Monoclinic InGa4Al3Sb8 from first principles

This crystal was built from InGa4Al3As8 (Pm; itself made from GaAs by substitution) by replacing As by Sb.

How was it computed?
PBEsol: plane-wave DFT, gave the structure
PET-OMat-S: machine-learned potential, relaxed for itself
r2SCAN+D3(BJ): meta-GGA DFT, at the PBEsol geometry

Computing times, on virtual CPUs of a shared Intel Xeon (Granite Rapids) server
Method | k-points | One run
PBEsol | 4×7×2 | 2 min on 4 CPUs
r2SCAN+D3(BJ) | 4×7×2 | 5.4 min on 2 CPUs
PET-OMat-S | n/a | under 1 s on 1 CPU
One run is the wall time to compute the 16-atom cell from scratch, at fixed geometry with those k-points, plus any analysis of its bands, orbitals and charges, which differs between methods.

Where are the atoms?
The crystal is monoclinic (Pm). Its primitive cell in POSCAR format:
InGa4Al3Sb8
1.0
7.5635 0 -0.0046
0 4.3701 0
-2.5299 0 14.2783
Al Ga Sb In
3 4 8 1
Direct
0.001 0.5 0.4996
0.7527 0.5 0.7542
0.5001 0.5 0.0001
0.0008 0 0.0007
0.2463 0.5 0.246
0.2481 0 0.7523
0.7518 0 0.2476
0.1772 0 0.5664
0.4357 0.5 0.8126
0.1854 0.5 0.061
0.6894 0 0.0616
0.4345 0 0.303
0.9374 0.5 0.3115
0.7021 0.5 0.5688
0.9391 0 0.8158
0.4985 0 0.4987

What does the calculation predict?
Property | Method and value
Band gap (eV) | PBEsol gives 0.18, r2SCAN+D3(BJ) gives 0.58
Formation energy (eV/atom) | PBEsol gives −0.107, PET-OMat-S gives −0.131
Volume per atom (Å³) | PBEsol gives 29.49, PET-OMat-S gives 30.88
Bulk modulus (GPa) | PET-OMat-S gives 44
Harmonic-mean electron mass (m_e) | r2SCAN+D3(BJ) gives 0.071
Harmonic-mean hole mass (m_e) | r2SCAN+D3(BJ) gives 0.11

The PBEsol gap is so narrow that the bands may be crossed or inverted.

What is known of its stability?
At 0 K, PET-OMat-S finds no imaginary vibration in a supercell of 32 atoms.